Relaxed structures: HfSnO4

In HfSnO4, every Hf atom was replaced by Si or Ge. Each began in the structure of HfSnO4, and the atoms and the lattice relaxed within its symmetry.

GeSnO4 (P-4m2), unstable to distortion according to a learned potential, relaxed in PBEsol (VASP):
{"group": "P-4m2", "cell": {"a": 3.389, "c": 5.56}, "sites": [["Ge", "1c", 0.5, 0.5, 0.5], ["O", "2g", 0, 0.5, 0.1797], ["O", "2g", 0, 0.5, 0.6485], ["Sn", "1a", 0, 0, 0]]}

GeSnO4 (P-4m2), held on the lattice of HfSnO4, relaxed in PBEsol (VASP):
{"group": "P-4m2", "cell": {"a": 3.558, "c": 5.299}, "sites": [["Ge", "1c", 0.5, 0.5, 0.5], ["O", "2g", 0, 0.5, 0.1787], ["O", "2g", 0, 0.5, 0.6568], ["Sn", "1a", 0, 0, 0]]}
